Relaxed structures: In4GaTe3Se2

One point defect at a time was put into In4GaTe3Se2: Se vacancy (next to 3 Ga and 3 In); Te vacancy (site 2 of 3). The perfect cell has 30 atoms. Its lattice was held, and the atoms relaxed.

In4GaTe3Se2 (Cm), relaxed in PBEsol:
{"group": "Cm", "cell": {"a": 7.3, "b": 4.215, "c": 17.34, "beta": 98.07}, "sites": [["Ga", "2a", 0.1986, 0, 0.5955], ["In", "2a", 0.0995, 0.5, 0.7971], ["In", "2a", 0.3065, 0.5, 0.419], ["In", "2a", 0.4011, 0, 0.2027], ["In", "2a", 0.4947, 0.5, 0.9869], ["Se", "2a", 0.0027, 0.5, 0.5056], ["Se", "2a", 0.2973, 0, 0.8949], ["Te", "2a", 0.1027, 0, 0.3074], ["Te", "2a", 0.1988, 0.5, 0.0978], ["Te", "2a", 0.3982, 0.5, 0.6932]]}

A neutral Se vacancy (next to 3 Ga and 3 In) in In4GaTe3Se2 (Cm), 30-atom cell, relaxed in PBEsol:
29
Lattice="0 7.3 0 6.322 3.65 0 -2.1073 -1.2167 -17.1689" pbc="T T T"
In 0.002 2.431 -16.948
In 4.215 2.433 -16.945
In 2.106 6.086 -16.948
Se 2.103 3.666 -15.355
Se 4.226 7.289 -15.355
Se -0.008 -0.005 -15.336
In 2.105 1.215 -13.645
In 0.003 4.866 -13.599
In 4.216 4.87 -13.599
Te -0.004 2.433 -11.799
Te 4.217 2.435 -11.801
Te 2.105 6.08 -11.799
Ga -0.092 -0.053 -10.077
Ga 2.116 3.749 -10.073
Ga 4.304 7.258 -10.073
Se 0.002 4.872 -8.636
Se 4.22 4.866 -8.636
In 0.439 2.183 -7.599
In 3.794 2.19 -7.583
In 2.11 6.589 -7.599
Te -0.036 -0.021 -5.222
Te 2.106 3.679 -5.216
Te 4.239 7.284 -5.216
In 2.098 1.211 -3.611
In -0.003 4.865 -3.529
In 4.212 4.865 -3.529
Te 0.012 2.424 -1.625
Te 4.2 2.425 -1.626
Te 2.106 6.098 -1.625

A neutral Te vacancy (site 2 of 3) in In4GaTe3Se2 (Cm), 30-atom cell, relaxed in PBEsol:
29
Lattice="0 7.3 0 6.322 3.65 0 -2.1073 -1.2167 -17.1689" pbc="T T T"
In 0.043 2.281 -16.979
In 2.04 5.922 -16.983
In 4.195 9.649 -17.006
Se 2.079 3.535 -15.268
Se -0.014 7.183 -15.284
Se 4.195 7.2 -15.288
In 4.196 4.792 -13.652
In -0.037 4.782 -13.635
In 2.103 8.416 -13.641
Te -0.021 2.345 -11.904
Te 2.088 5.991 -11.901
Te 4.189 9.654 -11.892
Ga 2.045 3.636 -10.104
Ga 4.249 7.294 -10.105
Ga -0.014 7.219 -10.043
Se -0.016 4.627 -8.69
Se 3.986 4.889 -8.673
Se 2.301 8.537 -8.673
In -0.007 2.378 -7.115
In 4.041 2.508 -6.896
In 2.252 6.158 -6.897
In -0.014 7.227 -5.357
Te 1.936 3.644 -5.064
Te 4.364 7.291 -5.067
In 4.263 4.714 -3.464
In 2.034 8.36 -3.463
Te -0.011 2.346 -1.497
Te 2.102 5.911 -1.543
Te 4.186 9.56 -1.547
